Relaxed structures: Ba2Pd6GaAs

A uniaxial stress strained Ba2Pd6GaAs along [0001]. Positive strain is tensile. Indices refer to the conventional cell of the ordered crystal (R-3m). The atoms and the rest of the lattice relaxed, so that the only stress is the imposed one.

Ba2Pd6GaAs (R-3m), relaxed in r2SCAN+rVV10:
{"group": "R-3m", "cell": {"a": 6.637, "c": 16.965}, "sites": [["As", "3b", 0, 0, 0.5], ["Ba", "6c", 0, 0, 0.2843], ["Ga", "3a", 0, 0, 0], ["Pd", "18h", 0.0606, 0.5303, 0.7809]]}

Ba2Pd6GaAs (R-3m), -0.5% uniaxial strain along [0001], relaxed in r2SCAN:
{"group": "R-3m", "cell": {"a": 6.678, "c": 16.998}, "sites": [["As", "3b", 0, 0, 0.5], ["Ba", "6c", 0, 0, 0.2837], ["Ga", "3a", 0, 0, 0], ["Pd", "18h", 0.0608, 0.5304, 0.781]]}

Ba2Pd6GaAs (R-3m), -0.5% uniaxial strain along [0001], relaxed in PBEsol:
{"group": "R-3m", "cell": {"a": 6.626, "c": 16.796}, "sites": [["As", "3b", 0, 0, 0.5], ["Ba", "6c", 0, 0, 0.2846], ["Ga", "3a", 0, 0, 0], ["Pd", "18h", 0.0612, 0.5306, 0.7822]]}

Ba2Pd6GaAs (R-3m), -0.5% uniaxial strain along [0001], relaxed in r2SCAN+rVV10:
{"group": "R-3m", "cell": {"a": 6.648, "c": 16.88}, "sites": [["As", "3b", 0, 0, 0.5], ["Ba", "6c", 0, 0, 0.2847], ["Ga", "3a", 0, 0, 0], ["Pd", "18h", 0.0609, 0.5304, 0.7812]]}

Ba2Pd6GaAs (R-3m), -0.5% uniaxial strain along [0001], relaxed in HSE06:
{"group": "R-3m", "cell": {"a": 6.669, "c": 17.177}, "sites": [["As", "3b", 0, 0, 0.5], ["Ba", "6c", 0, 0, 0.2797], ["Ga", "3a", 0, 0, 0], ["Pd", "18h", 0.0578, 0.5289, 0.7791]]}

Ba2Pd6GaAs (R-3m), -1% uniaxial strain along [0001], relaxed in r2SCAN:
{"group": "R-3m", "cell": {"a": 6.69, "c": 16.912}, "sites": [["As", "3b", 0, 0, 0.5], ["Ba", "6c", 0, 0, 0.2841], ["Ga", "3a", 0, 0, 0], ["Pd", "18h", 0.061, 0.5305, 0.7812]]}

Ba2Pd6GaAs (R-3m), -1% uniaxial strain along [0001], relaxed in PBEsol:
{"group": "R-3m", "cell": {"a": 6.637, "c": 16.711}, "sites": [["As", "3b", 0, 0, 0.5], ["Ba", "6c", 0, 0, 0.285], ["Ga", "3a", 0, 0, 0], ["Pd", "18h", 0.0614, 0.5307, 0.7824]]}

Ba2Pd6GaAs (R-3m), -1% uniaxial strain along [0001], relaxed in r2SCAN+rVV10:
{"group": "R-3m", "cell": {"a": 6.66, "c": 16.795}, "sites": [["As", "3b", 0, 0, 0.5], ["Ba", "6c", 0, 0, 0.2851], ["Ga", "3a", 0, 0, 0], ["Pd", "18h", 0.0611, 0.5305, 0.7814]]}

Ba2Pd6GaAs (R-3m), -1% uniaxial strain along [0001], relaxed in HSE06:
{"group": "R-3m", "cell": {"a": 6.681, "c": 17.09}, "sites": [["As", "3b", 0, 0, 0.5], ["Ba", "6c", 0, 0, 0.2802], ["Ga", "3a", 0, 0, 0], ["Pd", "18h", 0.058, 0.529, 0.7794]]}

Ba2Pd6GaAs (R-3m), -1.5% uniaxial strain along [0001], relaxed in r2SCAN:
{"group": "R-3m", "cell": {"a": 6.701, "c": 16.827}, "sites": [["As", "3b", 0, 0, 0.5], ["Ba", "6c", 0, 0, 0.2845], ["Ga", "3a", 0, 0, 0], ["Pd", "18h", 0.0612, 0.5306, 0.7815]]}

Ba2Pd6GaAs (R-3m), -1.5% uniaxial strain along [0001], relaxed in PBEsol:
{"group": "R-3m", "cell": {"a": 6.648, "c": 16.627}, "sites": [["As", "3b", 0, 0, 0.5], ["Ba", "6c", 0, 0, 0.2854], ["Ga", "3a", 0, 0, 0], ["Pd", "18h", 0.0616, 0.5308, 0.7827]]}

Ba2Pd6GaAs (R-3m), -1.5% uniaxial strain along [0001], relaxed in r2SCAN+rVV10:
{"group": "R-3m", "cell": {"a": 6.671, "c": 16.711}, "sites": [["As", "3b", 0, 0, 0.5], ["Ba", "6c", 0, 0, 0.2854], ["Ga", "3a", 0, 0, 0], ["Pd", "18h", 0.0613, 0.5306, 0.7817]]}

Ba2Pd6GaAs (R-3m), -1.5% uniaxial strain along [0001], relaxed in HSE06:
{"group": "R-3m", "cell": {"a": 6.692, "c": 17.004}, "sites": [["As", "3b", 0, 0, 0.5], ["Ba", "6c", 0, 0, 0.2806], ["Ga", "3a", 0, 0, 0], ["Pd", "18h", 0.0583, 0.5291, 0.7796]]}

Ba2Pd6GaAs (R-3m), -1.5% uniaxial strain along [0001], other dimensions held, relaxed in r2SCAN:
{"group": "R-3m", "cell": {"a": 6.667, "c": 16.827}, "sites": [["As", "3b", 0, 0, 0.5], ["Ba", "6c", 0, 0, 0.2847], ["Ga", "3a", 0, 0, 0], ["Pd", "18h", 0.0609, 0.5305, 0.7813]]}

Ba2Pd6GaAs (R-3m), -1.5% uniaxial strain along [0001], other dimensions held, relaxed in PBEsol:
{"group": "R-3m", "cell": {"a": 6.614, "c": 16.627}, "sites": [["As", "3b", 0, 0, 0.5], ["Ba", "6c", 0, 0, 0.2856], ["Ga", "3a", 0, 0, 0], ["Pd", "18h", 0.0613, 0.5306, 0.7824]]}

Ba2Pd6GaAs (R-3m), -1.5% uniaxial strain along [0001], other dimensions held, relaxed in r2SCAN+rVV10:
{"group": "R-3m", "cell": {"a": 6.637, "c": 16.711}, "sites": [["As", "3b", 0, 0, 0.5], ["Ba", "6c", 0, 0, 0.2856], ["Ga", "3a", 0, 0, 0], ["Pd", "18h", 0.0609, 0.5305, 0.7815]]}

Ba2Pd6GaAs (R-3m), -1.5% uniaxial strain along [0001], other dimensions held, relaxed in HSE06:
{"group": "R-3m", "cell": {"a": 6.658, "c": 17.004}, "sites": [["As", "3b", 0, 0, 0.5], ["Ba", "6c", 0, 0, 0.2809], ["Ga", "3a", 0, 0, 0], ["Pd", "18h", 0.058, 0.529, 0.7794]]}
